Relaxed structures: MgPbO2

One point defect at a time was put into MgPbO2: Pb-on-Mg antisite; Pb vacancy; Mg-on-Pb antisite. The perfect cell has 32 atoms. Its lattice was held, and the atoms relaxed.

MgPbO2 (P4/nmm), relaxed in PBEsol (VASP):
{"group": "P4/nmm", "origin": 2, "cell": {"a": 3.979, "c": 9.101}, "sites": [["Mg", "2c", 0.25, 0.25, 0.0069], ["O", "2a", 0.25, 0.75, 0], ["O", "2b", 0.25, 0.75, 0.5], ["Pb", "2c", 0.25, 0.25, 0.3691]]}

A neutral Pb-on-Mg antisite in MgPbO2 (P4/nmm), 32-atom cell, relaxed in PBEsol (VASP):
{"group": "I4mm", "cell": {"a": 7.958, "c": 18.202}, "sites": [["Mg", "2a", 0, 0, 0.7416], ["Mg", "4b", 0, 0.5, 0.2489], ["Mg", "8c", 0.2469, 0.2469, 0.7671], ["O", "8d", 0, 0.2429, 0.5019], ["O", "8d", 0, 0.2496, 0.7521], ["O", "8d", 0, 0.2566, 0.2656], ["O", "8d", 0, 0.2665, 0.9871], ["Pb", "2a", 0, 0, 0.0407], ["Pb", "2a", 0, 0, 0.2117], ["Pb", "2a", 0, 0, 0.5692], ["Pb", "4b", 0, 0.5, 0.0605], ["Pb", "8c", 0.2382, 0.2382, 0.4306]]}

A neutral Pb vacancy in MgPbO2 (P4/nmm), 32-atom cell, spin-polarized, relaxed in PBEsol (VASP):
{"group": "I4mm", "cell": {"a": 7.958, "c": 18.202}, "sites": [["Mg", "2a", 0, 0, 0.0112], ["Mg", "2a", 0, 0, 0.4968], ["Mg", "4b", 0, 0.5, 0.0026], ["Mg", "8c", 0.2493, 0.2493, 0.9968], ["O", "8d", 0, 0.2411, 0.7447], ["O", "8d", 0, 0.25, 0.004], ["O", "8d", 0, 0.2501, 0.4955], ["O", "8d", 0, 0.2743, 0.2582], ["Pb", "2a", 0, 0, 0.6793], ["Pb", "4b", 0, 0.5, 0.1894], ["Pb", "8c", 0.2491, 0.2491, 0.312]]}

A neutral Mg-on-Pb antisite in MgPbO2 (P4/nmm), 32-atom cell, relaxed in PBEsol (VASP):
{"group": "I4mm", "cell": {"a": 7.958, "c": 18.202}, "sites": [["Mg", "2a", 0, 0, 0.2286], ["Mg", "2a", 0, 0, 0.5038], ["Mg", "2a", 0, 0, 0.9968], ["Mg", "4b", 0, 0.5, 0.0021], ["Mg", "8c", 0.2498, 0.2498, 0.4958], ["O", "8d", 0, 0.2475, 0.2492], ["O", "8d", 0, 0.2485, 0.7477], ["O", "8d", 0, 0.2496, 0.9981], ["O", "8d", 0, 0.2501, 0.4998], ["Pb", "2a", 0, 0, 0.6817], ["Pb", "4b", 0, 0.5, 0.1839], ["Pb", "8c", 0.2478, 0.2478, 0.8137]]}
